Relaxed structures: Zr2CoGe

In Zr2CoGe, a fraction x of the Zr atoms was replaced by Ti. Every composition used one cell of 8 atoms with 4 of these sites, and the atoms and the lattice relaxed.

Zr2CoGe (Pmc21), relaxed in PBEsol (VASP):
{"group": "Pmc2_1", "cell": {"a": 3.815, "b": 5.33, "c": 6.775}, "sites": [["Co", "2a", 0, 0.3973, 0.6201], ["Ge", "2b", 0.5, 0.1171, 0.7101], ["Zr", "2a", 0, 0.137, 0.9999], ["Zr", "2b", 0.5, 0.3896, 0.3508]]}

Zr3TiCo2Ge2 (Pm), unstable to distortion according to a learned potential, relaxed in PBEsol (VASP):
{"group": "Pm", "cell": {"a": 5.277, "b": 3.769, "c": 6.651, "beta": 90.27}, "sites": [["Co", "1a", 0.3929, 0, 0.3663], ["Co", "1a", 0.5945, 0, 0.8894], ["Ge", "1b", 0.1111, 0.5, 0.277], ["Ge", "1b", 0.8924, 0.5, 0.801], ["Ti", "1a", 0.1448, 0, 0.9985], ["Zr", "1a", 0.8685, 0, 0.503], ["Zr", "1b", 0.3892, 0.5, 0.6512], ["Zr", "1b", 0.6065, 0.5, 0.1517]]}

ZrTiCoGe (Pmc21), unstable to distortion according to a learned potential, relaxed in PBEsol (VASP):
{"group": "Pmc2_1", "cell": {"a": 3.696, "b": 5.226, "c": 6.572}, "sites": [["Co", "2a", 0, 0.4012, 0.6219], ["Ge", "2b", 0.5, 0.1047, 0.7119], ["Ti", "2a", 0, 0.1368, 0.9993], ["Zr", "2b", 0.5, 0.3915, 0.3477]]}

ZrTi3Co2Ge2 (Pm), relaxed in PBEsol (VASP):
{"group": "Pm", "cell": {"a": 5.127, "b": 3.702, "c": 6.38, "beta": 91.34}, "sites": [["Co", "1a", 0.3973, 0, 0.4134], ["Co", "1a", 0.5929, 0, 0.842], ["Ge", "1b", 0.1135, 0.5, 0.2948], ["Ge", "1b", 0.8974, 0.5, 0.7852], ["Ti", "1a", 0.1435, 0, 0.9995], ["Ti", "1a", 0.8584, 0, 0.498], ["Ti", "1b", 0.389, 0.5, 0.6566], ["Zr", "1b", 0.6081, 0.5, 0.1488]]}

Ti2CoGe (Pmc21), unstable to distortion according to a learned potential, relaxed in PBEsol (VASP):
{"group": "Pmc2_1", "cell": {"a": 3.773, "b": 5.044, "c": 6.042}, "sites": [["Co", "2a", 0, 0.3961, 0.6162], ["Ge", "2b", 0.5, 0.1042, 0.7132], ["Ti", "2a", 0, 0.1502, 0.0057], ["Ti", "2b", 0.5, 0.3987, 0.3458]]}
